Relaxed structures from a DFT study of Gd on Ge's site in Ge (Fd-3m)

They can include metastable forms and reference structures, such as a clean host or a free molecule. Learned potentials proposed many of the starting structures, and made any amorphous part.

A periodic cell (GdGe53, charge -1), relaxed in DD-RSH-CAM:
54
Lattice="8.5147 -8.5147 0 8.5147 0 8.5147 0 -8.5147 8.5147" pbc="T T T"
Gd 9.707 -8.333 1.594
Ge 7.79 -6.342 1.964
Ge 4.911 -3.493 2.035
Ge 3.044 -1.618 3.06
Ge 6.354 -7.699 3.474
Ge 3.519 -4.92 3.521
Ge 9.136 -10.667 3.587
Ge 7.742 -9.136 4.913
Ge 4.911 -6.364 4.921
Ge 10.554 -6.311 4.916
Ge 7.779 -3.483 4.912
Ge 2.067 -3.606 5.034
Ge 5.008 -0.641 5.017
Ge 6.37 -10.621 6.334
Ge 6.356 -4.931 6.326
Ge 12.043 -10.621 6.374
Ge 9.201 -7.777 6.368
Ge 3.492 -7.731 6.367
Ge 9.21 -13.563 6.463
Ge 4.948 -9.174 7.718
Ge 10.589 -3.538 7.709
Ge 7.786 -12.046 7.756
Ge 10.626 -9.2 7.781
Ge 13.472 -6.367 7.752
Ge 7.768 -6.349 7.763
Ge 4.948 -3.532 7.778
Ge 1.937 -6.6 7.913
Ge 8.02 -0.535 7.881
Ge 11.985 -13.512 9.088
Ge 3.447 -10.558 9.108
Ge 14.936 -10.565 9.081
Ge 6.334 -13.433 9.173
Ge 9.2 -10.628 9.197
Ge 6.362 -7.792 9.193
Ge 12.055 -7.777 9.196
Ge 9.214 -4.945 9.193
Ge 10.636 -12.071 10.574
Ge 7.783 -9.207 10.612
Ge 13.508 -9.205 10.571
Ge 10.632 -6.364 10.612
Ge 4.933 -6.338 10.565
Ge 7.763 -3.51 10.562
Ge 14.891 -13.466 12.031
Ge 9.132 -13.431 11.994
Ge 6.332 -10.606 12.031
Ge 12.047 -10.612 11.981
Ge 9.214 -7.792 12.04
Ge 12.066 -16.223 12.088
Ge 13.458 -12.031 13.41
Ge 10.646 -9.216 13.443
Ge 7.792 -6.372 13.452
Ge 12.048 -13.462 14.844
Ge 9.163 -10.594 14.867
Ge 14.975 -16.309 14.968

A periodic cell (GdGe53, charge -2, net moment 1 μB), relaxed in DD-RSH-CAM:
54
Lattice="8.5147 -8.5147 0 8.5147 0 8.5147 0 -8.5147 8.5147" pbc="T T T"
Gd 9.828 -8.48 1.534
Ge 7.897 -6.443 1.902
Ge 4.911 -3.5 2.022
Ge 3.063 -1.616 3.077
Ge 6.393 -7.689 3.456
Ge 3.538 -4.925 3.527
Ge 9.151 -10.676 3.623
Ge 7.749 -9.14 4.91
Ge 4.928 -6.385 4.914
Ge 10.556 -6.281 4.929
Ge 7.789 -3.484 4.9
Ge 2.091 -3.606 5.044
Ge 4.979 -0.64 5.012
Ge 6.376 -10.607 6.341
Ge 6.357 -4.926 6.325
Ge 12.061 -10.632 6.403
Ge 9.202 -7.768 6.366
Ge 3.486 -7.72 6.377
Ge 9.206 -13.551 6.46
Ge 4.936 -9.181 7.72
Ge 10.583 -3.514 7.696
Ge 7.774 -12.051 7.766
Ge 10.624 -9.197 7.786
Ge 7.763 -6.349 7.769
Ge 13.473 -6.349 7.759
Ge 4.96 -3.54 7.815
Ge 1.905 -6.599 7.922
Ge 8.011 -0.478 7.881
Ge 11.977 -13.526 9.101
Ge 3.426 -10.563 9.095
Ge 14.952 -10.544 9.083
Ge 6.376 -13.478 9.21
Ge 9.199 -10.632 9.202
Ge 6.349 -7.795 9.198
Ge 12.06 -7.773 9.199
Ge 9.217 -4.935 9.185
Ge 10.63 -12.078 10.589
Ge 7.777 -9.21 10.617
Ge 13.516 -9.2 10.582
Ge 4.915 -6.356 10.589
Ge 10.633 -6.357 10.611
Ge 7.778 -3.491 10.566
Ge 9.11 -13.459 11.979
Ge 14.891 -13.457 12.013
Ge 6.319 -10.612 12.036
Ge 12.052 -10.615 11.988
Ge 9.213 -7.788 12.042
Ge 12.02 -16.213 12.123
Ge 13.462 -12.036 13.425
Ge 7.781 -6.361 13.448
Ge 10.645 -9.217 13.45
Ge 12.03 -13.457 14.863
Ge 9.133 -10.573 14.876
Ge 14.945 -16.299 14.954

A periodic cell (GdGe53, atomic moments summing to 0.6 μB), relaxed in r2SCAN:
54
Lattice="8.5147 -8.5147 0 8.5147 0 8.5147 0 -8.5147 8.5147" pbc="T T T"
Gd 8.914 -7.501 1.722
Ge 2.324 -0.892 2.02
Ge 5.089 -3.673 2.118
Ge 7.031 -5.607 2.795
Ge 9.289 -10.682 3.477
Ge 3.555 -5.004 3.539
Ge 6.293 -7.857 3.588
Ge 7.874 -9.239 4.892
Ge 10.671 -6.463 4.895
Ge 2.145 -3.588 4.947
Ge 5.019 -0.728 4.946
Ge 4.873 -6.434 5.055
Ge 7.857 -3.463 5.056
Ge 12.083 -10.658 6.34
Ge 6.405 -10.641 6.299
Ge 9.278 -13.537 6.37
Ge 9.238 -7.817 6.365
Ge 6.388 -4.971 6.362
Ge 3.446 -7.817 6.489
Ge 7.871 -12.035 7.691
Ge 13.46 -6.455 7.685
Ge 4.992 -9.245 7.754
Ge 10.665 -9.245 7.76
Ge 7.812 -6.395 7.771
Ge 4.974 -3.558 7.78
Ge 10.667 -3.58 7.754
Ge 1.906 -6.547 7.946
Ge 7.969 -0.492 7.947
Ge 6.455 -13.552 8.998
Ge 12.026 -13.532 9.111
Ge 14.954 -10.61 9.109
Ge 3.695 -10.792 9.151
Ge 9.228 -10.641 9.194
Ge 6.397 -7.825 9.194
Ge 12.063 -7.805 9.19
Ge 9.243 -4.98 9.193
Ge 10.677 -12.063 10.568
Ge 13.484 -9.257 10.563
Ge 7.818 -9.229 10.618
Ge 4.964 -6.384 10.57
Ge 10.646 -6.402 10.616
Ge 7.808 -3.543 10.57
Ge 12.117 -16.387 11.995
Ge 14.918 -13.494 11.993
Ge 12.061 -10.638 12.046
Ge 9.288 -13.403 12.106
Ge 6.428 -10.661 12.054
Ge 9.23 -7.812 12.054
Ge 13.5 -12.079 13.405
Ge 7.804 -6.383 13.447
Ge 10.644 -9.23 13.476
Ge 12.067 -13.502 14.812
Ge 14.964 -16.376 14.884
Ge 9.237 -10.55 15.008
